Relaxed structures: CdPb3SSe3

The Cd and Pb atoms of CdPb3SSe3 were arranged in different patterns on the sites that they share. All patterns used one cell of 16 atoms with 8 of these sites, and the atoms and the lattice relaxed.

CdPb3SSe3 (Amm2), Amm2 order, relaxed in r2SCAN (VASP):
{"group": "Amm2", "cell": {"a": 4.278, "b": 11.894, "c": 8.671}, "sites": [["Cd", "2a", 0, 0, 0.7113], ["Pb", "2a", 0, 0, 0.2361], ["Pb", "4e", 0.5, 0.2461, 0.5035], ["S", "2b", 0.5, 0, 0.5262], ["Se", "2b", 0.5, 0, 0.0036], ["Se", "4d", 0, 0.2357, 0.7579]]}

CdPb3SSe3 (Amm2), Amm2 order, relaxed in PBEsol (VASP):
{"group": "Amm2", "cell": {"a": 4.22, "b": 11.792, "c": 8.481}, "sites": [["Cd", "2a", 0, 0, 0.7224], ["Pb", "2a", 0, 0, 0.241], ["Pb", "4e", 0.5, 0.2458, 0.5038], ["S", "2b", 0.5, 0, 0.5231], ["Se", "2b", 0.5, 0, 0.9938], ["Se", "4d", 0, 0.238, 0.7561]]}

CdPb3SSe3 (Imm2), Imm2 order with 50% unlike pairs, unstable to distortion according to a learned potential, relaxed in r2SCAN (VASP):
{"group": "Imm2", "cell": {"a": 8.52, "b": 12.091, "c": 8.709}, "sites": [["Cd", "2a", 0, 0, 0.3296], ["Cd", "2b", 0, 0.5, 0.236], ["Pb", "2a", 0, 0, 0.755], ["Pb", "2b", 0, 0.5, 0.758], ["Pb", "8e", 0.2496, 0.2482, 0.9986], ["S", "4c", 0.2256, 0.5, 0.0064], ["Se", "4c", 0.2257, 0.5, 0.4603], ["Se", "4d", 0, 0.2119, 0.2534], ["Se", "4d", 0, 0.2501, 0.7435]]}

CdPb3SSe3 (Imm2), Imm2 order with 50% unlike pairs, unstable to distortion according to a learned potential, relaxed in PBEsol (VASP):
{"group": "Imm2", "cell": {"a": 8.421, "b": 11.941, "c": 8.588}, "sites": [["Cd", "2a", 0, 0, 0.3273], ["Cd", "2b", 0, 0.5, 0.2372], ["Pb", "2a", 0, 0, 0.7529], ["Pb", "2b", 0, 0.5, 0.7534], ["Pb", "8e", 0.2487, 0.2494, 0.9985], ["S", "4c", 0.2279, 0.5, 0.0081], ["Se", "4c", 0.2253, 0.5, 0.4641], ["Se", "4d", 0, 0.2137, 0.2516], ["Se", "4d", 0, 0.25, 0.7437]]}

CdPb3SSe3 (Immm), Imm2 order with 42% unlike pairs, relaxed in PBEsol (VASP):
{"group": "Immm", "cell": {"a": 8.431, "b": 8.431, "c": 11.814}, "sites": [["Cd", "4g", 0, 0.2682, 0], ["Pb", "4h", 0, 0.2532, 0.5], ["Pb", "8m", 0.2497, 0.5, 0.2458], ["S", "4f", 0.231, 0.5, 0], ["Se", "4e", 0.2373, 0, 0], ["Se", "8l", 0, 0.2499, 0.2395]]}

CdPb3SSe3 (Amm2), Pm order, relaxed in r2SCAN (VASP):
{"group": "Amm2", "cell": {"a": 4.217, "b": 8.472, "c": 12.267}, "sites": [["Cd", "2b", 0.5, 0, 0.7288], ["Pb", "2b", 0.5, 0, 0.2447], ["Pb", "4d", 0, 0.2437, 0.5002], ["S", "2b", 0.5, 0, 0.5109], ["Se", "2b", 0.5, 0, 0.0072], ["Se", "4d", 0, 0.2279, 0.7541]]}

CdPb3SSe3 (Amm2), Pm order, relaxed in PBEsol (VASP):
{"group": "Amm2", "cell": {"a": 4.179, "b": 8.375, "c": 12.0}, "sites": [["Cd", "2b", 0.5, 0, 0.7364], ["Pb", "2b", 0.5, 0, 0.2469], ["Pb", "4d", 0, 0.243, 0.5012], ["S", "2b", 0.5, 0, 0.5097], ["Se", "2b", 0.5, 0, 0.9992], ["Se", "4d", 0, 0.2297, 0.7527]]}
